Relaxed structures: GeSi5

Biaxial strain was applied to GeSi5 in the (001) plane. Positive strain is tensile. The atoms and the rest of the lattice relaxed, so that the only stress is the imposed one.

GeSi5 (C222), relaxed in HSE06 (VASP):
{"group": "C222", "cell": {"a": 5.468, "b": 16.408, "c": 5.468}, "sites": [["Ge", "4h", 0, 0.3335, 0.5], ["Si", "2b", 0, 0.5, 0], ["Si", "2d", 0, 0, 0.5], ["Si", "4g", 0, 0.1659, 0], ["Si", "4k", 0.25, 0.25, 0.2431], ["Si", "8l", 0.247, 0.0822, 0.7518]]}

GeSi5 (C222), relaxed in PBEsol (VASP):
{"group": "C222", "cell": {"a": 5.469, "b": 16.406, "c": 5.469}, "sites": [["Ge", "4h", 0, 0.3334, 0.5], ["Si", "2b", 0, 0.5, 0], ["Si", "2d", 0, 0, 0.5], ["Si", "4g", 0, 0.1659, 0], ["Si", "4k", 0.25, 0.25, 0.2433], ["Si", "8l", 0.2472, 0.0823, 0.7517]]}

GeSi5 (C222), relaxed in SG4 (VASP):
{"group": "C222", "cell": {"a": 5.451, "b": 16.35, "c": 5.45}, "sites": [["Ge", "4h", 0, 0.3334, 0.5], ["Si", "2b", 0, 0.5, 0], ["Si", "2d", 0, 0, 0.5], ["Si", "4g", 0, 0.1658, 0], ["Si", "4k", 0.25, 0.25, 0.243], ["Si", "8l", 0.2471, 0.0822, 0.7518]]}

GeSi5 (C222), relaxed in rSCAN (GPAW):
{"group": "C222", "cell": {"a": 5.477, "b": 16.431, "c": 5.477}, "sites": [["Ge", "4h", 0, 0.3335, 0.5], ["Si", "2b", 0, 0.5, 0], ["Si", "2d", 0, 0, 0.5], ["Si", "4g", 0, 0.1659, 0], ["Si", "4k", 0.25, 0.25, 0.243], ["Si", "8l", 0.247, 0.0822, 0.7519]]}

GeSi5 (C222), -1.5% biaxial strain in the (001) plane, relaxed in HSE06 (VASP):
{"group": "C222", "cell": {"a": 5.386, "b": 16.162, "c": 5.529}, "sites": [["Ge", "4h", 0, 0.3334, 0.5], ["Si", "2b", 0, 0.5, 0], ["Si", "2d", 0, 0, 0.5], ["Si", "4g", 0, 0.1659, 0], ["Si", "4k", 0.25, 0.25, 0.2432], ["Si", "8l", 0.247, 0.0822, 0.7518]]}

GeSi5 (C222), -1.5% biaxial strain in the (001) plane, relaxed in PBEsol (VASP):
{"group": "C222", "cell": {"a": 5.387, "b": 16.16, "c": 5.533}, "sites": [["Ge", "4h", 0, 0.3334, 0.5], ["Si", "2b", 0, 0.5, 0], ["Si", "2d", 0, 0, 0.5], ["Si", "4g", 0, 0.1659, 0], ["Si", "4k", 0.25, 0.25, 0.2435], ["Si", "8l", 0.2472, 0.0822, 0.7517]]}

GeSi5 (C222), -1.5% biaxial strain in the (001) plane, relaxed in r2SCAN (VASP):
{"group": "C222", "cell": {"a": 5.391, "b": 16.173, "c": 5.533}, "sites": [["Ge", "4h", 0, 0.3334, 0.5], ["Si", "2b", 0, 0.5, 0], ["Si", "2d", 0, 0, 0.5], ["Si", "4g", 0, 0.1659, 0], ["Si", "4k", 0.25, 0.25, 0.2435], ["Si", "8l", 0.2471, 0.0822, 0.7517]]}

GeSi5 (C222), -1.5% biaxial strain in the (001) plane, relaxed in SG4 (VASP):
{"group": "C222", "cell": {"a": 5.369, "b": 16.105, "c": 5.517}, "sites": [["Ge", "4h", 0, 0.3334, 0.5], ["Si", "2b", 0, 0.5, 0], ["Si", "2d", 0, 0, 0.5], ["Si", "4g", 0, 0.1658, 0], ["Si", "4k", 0.25, 0.25, 0.2431], ["Si", "8l", 0.2471, 0.0822, 0.7517]]}

GeSi5 (C222), -1.5% biaxial strain in the (001) plane, relaxed in rSCAN (GPAW):
{"group": "C222", "cell": {"a": 5.395, "b": 16.185, "c": 5.537}, "sites": [["Ge", "4h", 0, 0.3334, 0.5], ["Si", "2b", 0, 0.5, 0], ["Si", "2d", 0, 0, 0.5], ["Si", "4g", 0, 0.1659, 0], ["Si", "4k", 0.25, 0.25, 0.2431], ["Si", "8l", 0.2469, 0.0822, 0.7518]]}

GeSi5 (C222), +1.5% biaxial strain in the (001) plane, relaxed in HSE06 (VASP):
{"group": "C222", "cell": {"a": 5.55, "b": 16.654, "c": 5.408}, "sites": [["Ge", "4h", 0, 0.3335, 0.5], ["Si", "2b", 0, 0.5, 0], ["Si", "2d", 0, 0, 0.5], ["Si", "4g", 0, 0.1659, 0], ["Si", "4k", 0.25, 0.25, 0.243], ["Si", "8l", 0.247, 0.0822, 0.7519]]}

GeSi5 (C222), +1.5% biaxial strain in the (001) plane, relaxed in PBEsol (VASP):
{"group": "C222", "cell": {"a": 5.551, "b": 16.652, "c": 5.403}, "sites": [["Ge", "4h", 0, 0.3334, 0.5], ["Si", "2b", 0, 0.5, 0], ["Si", "2d", 0, 0, 0.5], ["Si", "4g", 0, 0.1659, 0], ["Si", "4k", 0.25, 0.25, 0.2431], ["Si", "8l", 0.2472, 0.0823, 0.7518]]}

GeSi5 (C222), +1.5% biaxial strain in the (001) plane, relaxed in r2SCAN (VASP):
{"group": "C222", "cell": {"a": 5.556, "b": 16.665, "c": 5.413}, "sites": [["Ge", "4h", 0, 0.3335, 0.5], ["Si", "2b", 0, 0.5, 0], ["Si", "2d", 0, 0, 0.5], ["Si", "4g", 0, 0.166, 0], ["Si", "4k", 0.25, 0.25, 0.2432], ["Si", "8l", 0.2471, 0.0823, 0.7519]]}

GeSi5 (C222), +1.5% biaxial strain in the (001) plane, relaxed in SG4 (VASP):
{"group": "C222", "cell": {"a": 5.533, "b": 16.595, "c": 5.381}, "sites": [["Ge", "4h", 0, 0.3334, 0.5], ["Si", "2b", 0, 0.5, 0], ["Si", "2d", 0, 0, 0.5], ["Si", "4g", 0, 0.1659, 0], ["Si", "4k", 0.25, 0.25, 0.2427], ["Si", "8l", 0.2471, 0.0822, 0.7519]]}

GeSi5 (C222), +1.5% biaxial strain in the (001) plane, relaxed in rSCAN (GPAW):
{"group": "C222", "cell": {"a": 5.56, "b": 16.678, "c": 5.418}, "sites": [["Ge", "4h", 0, 0.3335, 0.5], ["Si", "2b", 0, 0.5, 0], ["Si", "2d", 0, 0, 0.5], ["Si", "4g", 0, 0.166, 0], ["Si", "4k", 0.25, 0.25, 0.2429], ["Si", "8l", 0.247, 0.0822, 0.752]]}

GeSi5 (C222), +3% biaxial strain in the (001) plane, relaxed in HSE06 (VASP):
{"group": "C222", "cell": {"a": 5.632, "b": 16.9, "c": 5.348}, "sites": [["Ge", "4h", 0, 0.3335, 0.5], ["Si", "2b", 0, 0.5, 0], ["Si", "2d", 0, 0, 0.5], ["Si", "4g", 0, 0.166, 0], ["Si", "4k", 0.25, 0.25, 0.2428], ["Si", "8l", 0.247, 0.0822, 0.7519]]}

GeSi5 (C222), +3% biaxial strain in the (001) plane, relaxed in PBEsol (VASP):
{"group": "C222", "cell": {"a": 5.633, "b": 16.898, "c": 5.334}, "sites": [["Ge", "4h", 0, 0.3335, 0.5], ["Si", "2b", 0, 0.5, 0], ["Si", "2d", 0, 0, 0.5], ["Si", "4g", 0, 0.166, 0], ["Si", "4k", 0.25, 0.25, 0.2429], ["Si", "8l", 0.2471, 0.0823, 0.7519]]}

GeSi5 (C222), +3% biaxial strain in the (001) plane, relaxed in r2SCAN (VASP):
{"group": "C222", "cell": {"a": 5.638, "b": 16.911, "c": 5.353}, "sites": [["Ge", "4h", 0, 0.3335, 0.5], ["Si", "2b", 0, 0.5, 0], ["Si", "2d", 0, 0, 0.5], ["Si", "4g", 0, 0.166, 0], ["Si", "4k", 0.25, 0.25, 0.2431], ["Si", "8l", 0.2471, 0.0823, 0.752]]}

GeSi5 (C222), +3% biaxial strain in the (001) plane, relaxed in SG4 (VASP):
{"group": "C222", "cell": {"a": 5.614, "b": 16.841, "c": 5.307}, "sites": [["Ge", "4h", 0, 0.3335, 0.5], ["Si", "2b", 0, 0.5, 0], ["Si", "2d", 0, 0, 0.5], ["Si", "4g", 0, 0.1659, 0], ["Si", "4k", 0.25, 0.25, 0.2426], ["Si", "8l", 0.247, 0.0822, 0.752]]}

GeSi5 (C222), +3% biaxial strain in the (001) plane, relaxed in rSCAN (GPAW):
{"group": "C222", "cell": {"a": 5.642, "b": 16.924, "c": 5.357}, "sites": [["Ge", "4h", 0, 0.3335, 0.5], ["Si", "2b", 0, 0.5, 0], ["Si", "2d", 0, 0, 0.5], ["Si", "4g", 0, 0.166, 0], ["Si", "4k", 0.25, 0.25, 0.2428], ["Si", "8l", 0.2469, 0.0822, 0.752]]}

GeSi5 (C222), +3% biaxial strain in the (001) plane, other dimensions held, relaxed in HSE06 (VASP):
{"group": "C222", "cell": {"a": 5.632, "b": 16.9, "c": 5.468}, "sites": [["Ge", "4h", 0, 0.3335, 0.5], ["Si", "2b", 0, 0.5, 0], ["Si", "2d", 0, 0, 0.5], ["Si", "4g", 0, 0.1659, 0], ["Si", "4k", 0.25, 0.25, 0.2429], ["Si", "8l", 0.2469, 0.0822, 0.7519]]}

GeSi5 (C222), +3% biaxial strain in the (001) plane, other dimensions held, relaxed in PBEsol (VASP):
{"group": "C222", "cell": {"a": 5.633, "b": 16.898, "c": 5.469}, "sites": [["Ge", "4h", 0, 0.3335, 0.5], ["Si", "2b", 0, 0.5, 0], ["Si", "2d", 0, 0, 0.5], ["Si", "4g", 0, 0.1659, 0], ["Si", "4k", 0.25, 0.25, 0.2431], ["Si", "8l", 0.2471, 0.0822, 0.7519]]}

GeSi5 (C222), +3% biaxial strain in the (001) plane, other dimensions held, relaxed in r2SCAN (VASP):
{"group": "C222", "cell": {"a": 5.638, "b": 16.911, "c": 5.473}, "sites": [["Ge", "4h", 0, 0.3335, 0.5], ["Si", "2b", 0, 0.5, 0], ["Si", "2d", 0, 0, 0.5], ["Si", "4g", 0, 0.166, 0], ["Si", "4k", 0.25, 0.25, 0.2432], ["Si", "8l", 0.247, 0.0822, 0.7519]]}

GeSi5 (C222), +3% biaxial strain in the (001) plane, other dimensions held, relaxed in SG4 (VASP):
{"group": "C222", "cell": {"a": 5.614, "b": 16.841, "c": 5.45}, "sites": [["Ge", "4h", 0, 0.3335, 0.5], ["Si", "2b", 0, 0.5, 0], ["Si", "2d", 0, 0, 0.5], ["Si", "4g", 0, 0.1659, 0], ["Si", "4k", 0.25, 0.25, 0.2427], ["Si", "8l", 0.2469, 0.0822, 0.7519]]}

GeSi5 (C222), +3% biaxial strain in the (001) plane, other dimensions held, relaxed in rSCAN (GPAW):
{"group": "C222", "cell": {"a": 5.642, "b": 16.924, "c": 5.477}, "sites": [["Ge", "4h", 0, 0.3335, 0.5], ["Si", "2b", 0, 0.5, 0], ["Si", "2d", 0, 0, 0.5], ["Si", "4g", 0, 0.166, 0], ["Si", "4k", 0.25, 0.25, 0.243], ["Si", "8l", 0.2469, 0.0822, 0.752]]}
